Relaxed structures: WMoS3Se

In WMoS3Se, one Mo atom in 4 was replaced by Fe, Nb or Re. All runs used one cell of 24 atoms, in which the atoms and the lattice relaxed.

Fe substituting for Mo in WMoS3Se (P3m1), 1 in 4, spin-polarized, relaxed in PBE+D3(BJ) (VASP):
{"group": "P3m1", "cell": {"a": 6.355, "c": 12.234}, "sites": [["Fe", "1a", 0, 0, 0.7572], ["Mo", "3d", 0.5015, 0.003, 0.7597], ["S", "1a", 0, 0, 0.1193], ["S", "1a", 0, 0, 0.3751], ["S", "1c", "2/3", "1/3", 0.8867], ["S", "3d", 0.0007, 0.5003, 0.1189], ["S", "3d", 0.1594, 0.3189, 0.8781], ["S", "3d", 0.5001, 0.0002, 0.3752], ["Se", "1c", "2/3", "1/3", 0.6179], ["Se", "3d", 0.164, 0.3281, 0.62], ["W", "1c", "2/3", "1/3", 0.2467], ["W", "3d", 0.1667, 0.3333, 0.2472]]}

Nb substituting for Mo in WMoS3Se (P3m1), 1 in 4, relaxed in PBE+D3(BJ) (VASP):
{"group": "P3m1", "cell": {"a": 6.412, "c": 12.137}, "sites": [["Mo", "3d", 0.0014, 0.5007, 0.7594], ["Nb", "1a", 0, 0, 0.76], ["S", "1a", 0, 0, 0.1182], ["S", "1a", 0, 0, 0.3744], ["S", "1c", "2/3", "1/3", 0.8832], ["S", "3d", 0.0004, 0.5002, 0.118], ["S", "3d", 0.169, 0.3381, 0.8854], ["S", "3d", 0.5001, 0.0002, 0.3743], ["Se", "1c", "2/3", "1/3", 0.6189], ["Se", "3d", 0.1686, 0.3372, 0.6165], ["W", "1c", "2/3", "1/3", 0.2459], ["W", "3d", 0.1667, 0.3334, 0.2461]]}

Re substituting for Mo in WMoS3Se (P3m1), 1 in 4, relaxed in PBE+D3(BJ) (VASP):
{"group": "P3m1", "cell": {"a": 6.329, "c": 12.263}, "sites": [["Mo", "3d", 0.5007, 0.0014, 0.7576], ["Re", "1a", 0, 0, 0.7581], ["S", "1a", 0, 0, 0.1196], ["S", "1a", 0, 0, 0.3762], ["S", "1c", "2/3", "1/3", 0.8847], ["S", "3d", 0, 0.5, 0.3762], ["S", "3d", 0, 0.5, 0.1196], ["S", "3d", 0.1655, 0.3309, 0.8835], ["Se", "1c", "2/3", "1/3", 0.6146], ["Se", "3d", 0.1669, 0.3338, 0.6149], ["W", "1c", "2/3", "1/3", 0.2478], ["W", "3d", 0.1667, 0.3333, 0.2479]]}
